Relaxed structures: Sr3Al2MoO9

One point defect at a time was put into Sr3Al2MoO9: O vacancy (next to 1 Al and 1 Mo); Mo-on-Al antisite; Sr vacancy (site 2 of 2). The perfect cell has 45 atoms. Its lattice was held, and the atoms relaxed.

Sr3Al2MoO9 (P-3m1), relaxed in PBEsol:
{"group": "P-3m1", "cell": {"a": 5.408, "c": 6.651}, "sites": [["Al", "2d", "1/3", "2/3", 0.1489], ["Mo", "1b", 0, 0, 0.5], ["O", "3e", 0, 0.5, 0], ["O", "6i", 0.1672, 0.3344, 0.3347], ["Sr", "1a", 0, 0, 0], ["Sr", "2d", "1/3", "2/3", 0.6849]]}

A neutral O vacancy (next to 1 Al and 1 Mo) in Sr3Al2MoO9 (P-3m1), 45-atom cell, spin-polarized, relaxed in r2SCAN:
44
Lattice="-2.7112 -4.696 6.6707 5.4225 0 6.6707 -2.7112 4.696 6.6707" pbc="T T T"
Mo -0.003 0.016 3.332
O -1.378 -0.775 4.422
O 1.354 -0.757 4.472
O -0.037 1.684 4.451
O -1.381 2.413 6.581
O -1.358 -2.297 6.654
Sr -0.004 -0.031 6.669
O 2.668 0.006 6.683
Sr 5.367 -0.006 6.701
Al -0.043 -3.122 7.604
Al 2.765 1.53 7.698
Al -2.702 1.579 7.662
Sr -2.653 -1.571 8.731
Sr 2.714 -1.534 8.771
O -1.331 0.807 8.832
O -1.378 -3.906 8.876
O 0.008 -1.618 8.889
O 1.37 0.785 8.95
O 4.034 0.767 8.874
O -2.682 3.121 8.9
Sr -0.058 3.105 8.875
Mo -0.009 -0.017 9.985
O 2.828 -3.252 11.144
O 1.353 -0.878 11.121
O -1.451 -0.771 11.087
O -0.01 1.567 11.131
O 1.32 3.902 11.134
Sr -0.012 -3.144 11.233
Sr 2.662 1.515 11.222
Sr -2.655 1.648 11.185
Al 2.704 -1.544 12.346
Al 0.004 3.137 12.341
Al -2.579 -1.631 12.457
O -2.824 0.018 13.203
O 1.369 -2.36 13.346
Sr 0.052 0.043 13.288
O 2.698 0.025 13.317
O -1.359 2.329 13.339
O 1.338 2.352 13.38
O -1.296 -2.279 13.49
O -1.466 0.702 15.51
O 1.443 0.757 15.614
O 0.193 -1.595 15.768
Mo -0.09 0.062 16.568

A neutral O vacancy (next to 1 Al and 1 Mo) in Sr3Al2MoO9 (P-3m1), 45-atom cell, spin-polarized, relaxed in PBEsol:
44
Lattice="-2.7038 -4.6831 6.6509 5.4076 0 6.6509 -2.7038 4.6831 6.6509" pbc="T T T"
Mo 0.006 0.018 3.322
O -1.396 -0.78 4.413
O -0.025 1.653 4.435
O 1.364 -0.757 4.457
O -1.386 2.409 6.543
O -1.355 -2.286 6.636
Sr 0 -0.033 6.644
O 2.671 0.007 6.657
Sr 5.358 0.004 6.682
Al -0.055 -3.117 7.594
Al -2.685 1.578 7.641
Al 2.747 1.537 7.69
Sr -2.647 -1.576 8.698
O -1.342 -3.888 8.842
Sr 2.71 -1.51 8.752
O -1.32 0.805 8.8
O 4.046 0.762 8.849
Sr -0.059 3.09 8.83
O 0.014 -1.603 8.863
O 1.387 0.791 8.914
O -2.668 3.103 8.878
Mo -0.013 -0.018 9.955
O -1.48 -0.771 11.042
O 2.787 -3.206 11.102
O 1.322 -0.854 11.094
O -0.011 1.564 11.096
O 1.36 3.876 11.105
Sr -0.015 -3.131 11.216
Sr 2.658 1.5 11.185
Sr -2.657 1.65 11.169
Al 2.7 -1.545 12.292
Al 0.004 3.12 12.309
Al -2.579 -1.615 12.395
O -2.818 0.023 13.169
Sr 0.047 0.033 13.242
O 1.361 -2.352 13.301
O 2.677 0.023 13.287
O -1.355 2.319 13.312
O -1.3 -2.271 13.436
O 1.323 2.334 13.362
O -1.454 0.702 15.478
O 1.447 0.73 15.617
O 0.184 -1.6 15.69
Mo -0.091 0.063 16.515

A neutral Mo-on-Al antisite in Sr3Al2MoO9 (P-3m1), 45-atom cell, spin-polarized, relaxed in r2SCAN:
{"group": "R3", "cell": {"a": 9.392, "c": 20.012}, "sites": [["Al", "3a", 0, 0, 0.2838], ["Al", "3a", 0, 0, 0.6161], ["Al", "9b", 0.0047, 0.3333, 0.3855], ["Mo", "3a", 0, 0, 0.948], ["Mo", "9b", 0.0008, 0.665, 0.8327], ["O", "9b", 0.0003, 0.8314, 0.8897], ["O", "9b", 0.0006, 0.4965, 0.7776], ["O", "9b", 0.0006, 0.4991, 0.4447], ["O", "9b", 0.001, 0.1677, 0.6667], ["O", "9b", 0.0018, 0.8367, 0.2221], ["O", "9b", 0.1654, 0.4976, 0.6693], ["O", "9b", 0.1656, 0.1642, 0.5553], ["O", "9b", 0.166, 0.334, 0.4444], ["O", "9b", 0.1662, 0.4985, 0], ["Sr", "3a", 0, 0, 0.1117], ["Sr", "3a", 0, 0, 0.4401], ["Sr", "3a", 0, 0, 0.7703], ["Sr", "9b", 0.0008, 0.6591, 0.0006], ["Sr", "9b", 0.0069, 0.3342, 0.2264]]}

A neutral Mo-on-Al antisite in Sr3Al2MoO9 (P-3m1), 45-atom cell, spin-polarized, relaxed in PBEsol:
{"group": "R3", "cell": {"a": 9.366, "c": 19.953}, "sites": [["Al", "3a", 0, 0, 0.2834], ["Al", "3a", 0, 0, 0.6156], ["Al", "9b", 0.0044, 0.3335, 0.3859], ["Mo", "3a", 0, 0, 0.9478], ["Mo", "9b", 0.0009, 0.6651, 0.8328], ["O", "9b", 0.0004, 0.4986, 0.4446], ["O", "9b", 0.0005, 0.8318, 0.8898], ["O", "9b", 0.0009, 0.4966, 0.7775], ["O", "9b", 0.0015, 0.168, 0.6666], ["O", "9b", 0.0019, 0.837, 0.2222], ["O", "9b", 0.1656, 0.1638, 0.5553], ["O", "9b", 0.166, 0.4982, 0.6691], ["O", "9b", 0.1661, 0.3341, 0.4445], ["O", "9b", 0.1661, 0.4982, 0.9999], ["Sr", "3a", 0, 0, 0.1118], ["Sr", "3a", 0, 0, 0.4398], ["Sr", "3a", 0, 0, 0.7699], ["Sr", "9b", 0.0008, 0.6587, 0.0007], ["Sr", "9b", 0.0072, 0.3342, 0.2266]]}

A neutral Sr vacancy (site 2 of 2) in Sr3Al2MoO9 (P-3m1), 45-atom cell, spin-polarized, relaxed in r2SCAN:
{"group": "R3", "cell": {"a": 9.392, "c": 20.012}, "sites": [["Al", "3a", 0, 0, 0.2816], ["Al", "3a", 0, 0, 0.6151], ["Al", "3a", 0, 0, 0.9493], ["Al", "9b", 0.0002, 0.3335, 0.7187], ["Mo", "9b", 0.0091, 0.667, 0.4989], ["O", "9b", 0.0001, 0.8316, 0.8905], ["O", "9b", 0.0005, 0.8337, 0.5555], ["O", "9b", 0.0026, 0.1688, 0.3333], ["O", "9b", 0.004, 0.5011, 0.1119], ["O", "9b", 0.1652, 0.4985, 0.3322], ["O", "9b", 0.1667, 0.8331, 0.1114], ["O", "9b", 0.1667, 0.6671, 0.8885], ["O", "9b", 0.167, 0.4979, 0.6667], ["O", "9b", 0.1681, 0.3372, 0.7785], ["Sr", "3a", 0, 0, 0.1085], ["Sr", "3a", 0, 0, 0.4416], ["Sr", "9b", 0.001, 0.3307, 0.2242], ["Sr", "9b", 0.0038, 0.6677, 0.3336]]}

A neutral Sr vacancy (site 2 of 2) in Sr3Al2MoO9 (P-3m1), 45-atom cell, spin-polarized, relaxed in PBEsol:
{"group": "R3", "cell": {"a": 9.366, "c": 19.953}, "sites": [["Al", "3a", 0, 0, 0.2813], ["Al", "3a", 0, 0, 0.6167], ["Al", "3a", 0, 0, 0.9485], ["Al", "9b", 0.0004, 0.3323, 0.7188], ["Mo", "9b", 0.0078, 0.6674, 0.4991], ["O", "9b", 0.0003, 0.171, 0.6641], ["O", "9b", 0.0003, 0.1668, 0.3336], ["O", "9b", 0.0003, 0.8336, 0.2222], ["O", "9b", 0.0043, 0.5013, 0.1116], ["O", "9b", 0.1649, 0.6669, 0.5573], ["O", "9b", 0.1663, 0.1662, 0.5551], ["O", "9b", 0.1663, 0.3334, 0.1116], ["O", "9b", 0.1668, 0.0003, 0.0003], ["O", "9b", 0.1687, 0.3381, 0.7784], ["Sr", "3a", 0, 0, 0.1083], ["Sr", "3a", 0, 0, 0.4416], ["Sr", "9b", 0.0012, 0.3316, 0.2249], ["Sr", "9b", 0.005, 0.6676, 0.3337]]}
